Computed properties of MnZnO2 (Cm)

This crystal was built from CoZnO2 (R3m; itself made from ZnO by substitution) by replacing Co by Mn.

PBEsol: plane-wave DFT (VASP), gave the structure

Computing times, on virtual CPUs of a shared server
Method | k-points | One run
PBEsol (VASP) | 12×7×7 | 3.6 min on 8 CPUs
SCAN (VASP) | 12×7×7 | 8.4 min on 16 CPUs
One run is the wall time to compute the 8-atom cell from scratch, at fixed geometry with those k-points, plus any analysis of its bands, orbitals and charges, which differs between methods.

PBEsol often misses the gap of magnetic compounds like this one. The formation energy's elemental references include antiferromagnetic fcc Mn. Bulk MnZnO2 was computed with one antiparallel order, which can lower its symmetry. At its relaxed geometry under PBEsol, the parallel order ends about 300 meV per magnetic atom higher, and no other order was tried.

Monoclinic, Cm (No. 8), with a = 5.466 Å, b = 3.275 Å, c = 5.682 Å, β = 107.9°
O 2a (0.624, 0, 0.866), 2a (0.123, 0, 0.379)
Mn 2a (0.002, 0, 0.004)
Zn 2a (0.501, 0, 0.501)

Mn has 4 O at 1.97 to 2.03 Å; Zn has 4 O at 1.97 to 1.98 Å.

The machine-learned potential PET-OMat-S relaxes the crystal into a higher symmetry, or very nearly so.

Property | PBEsol
Formation energy (eV/atom) | −1.405
Volume per atom (Å³) | 12.10

It has no band gap in PBEsol.